Crystal record: SnAl2GeO6 (R3)

SnAl2GeO6 was derived from CdIn2GeO6 (R3; itself made from BiAlO3 by substitution) by replacing Cd by Sn, then replacing In by Al.

How was it computed?
We optimised the atoms and lattice with plane-wave PBEsol in VASP, keeping the symmetry. We then ran the hybrid PBE0@PBE (GPAW) and LAK (VASP) on the result. For comparison we relaxed it with the machine-learned potential SevenNet-0.

Computing times, on virtual CPUs of a shared server
Method | k-points | One run
PBEsol (VASP) | 6×6×6 | not given
LAK (VASP) | 6×6×6 | not given
PBE0@PBE (GPAW) | 3×3×3 | 1.9 min on 2 CPUs
SevenNet-0 | n/a | under 1 s on 1 CPU
One run is the wall time to compute the 10-atom cell from scratch, at fixed geometry with those k-points, plus any analysis of its bands, orbitals and charges, which differs between methods.

In PBEsol, the valence edge lies off the points of symmetry and was only roughly located, which at times puts the hole mass 10% or more off.

Where are the atoms?
The crystal is trigonal, R3 (No. 146, hexagonal axes), with a = 5.103 Å, c = 13.633 Å. Its sites are O 9b (0.0046, 0.6552, 0.2250), 9b (0.1216, 0.3525, 0.0479); Ge 3a (0, 0, 0.2842); Sn 3a (0, 0, 0.7424); Al 3a (0, 0, 0.9760), 3a (0, 0, 0.4857). Al has 6 O at 1.86 to 2.04 Å; Sn has 3 O at 2.31 Å; Ge has 6 O at 1.94 to 1.95 Å.

What does the calculation predict?
Property | Method and value
Band gap (eV) | PBEsol gives 1.38, PBE0@PBE gives 3.18, LAK gives 1.93
Formation energy (eV/atom) | PBEsol gives −2.160, SevenNet-0 gives −2.073
Volume per atom (Å³) | PBEsol gives 10.25, SevenNet-0 gives 10.49
Bulk modulus (GPa) | SevenNet-0 gives 158
Harmonic-mean electron mass (m_e) | PBEsol gives 0.697, LAK gives 0.748
Harmonic-mean hole mass (m_e) | PBEsol gives 1.55, LAK gives 1.68

In PBEsol the gap is indirect; the valence edge is mainly O p and Sn s.

What is known of its stability?
At 0 K, SevenNet-0 finds no imaginary vibration in a supercell of 80 atoms.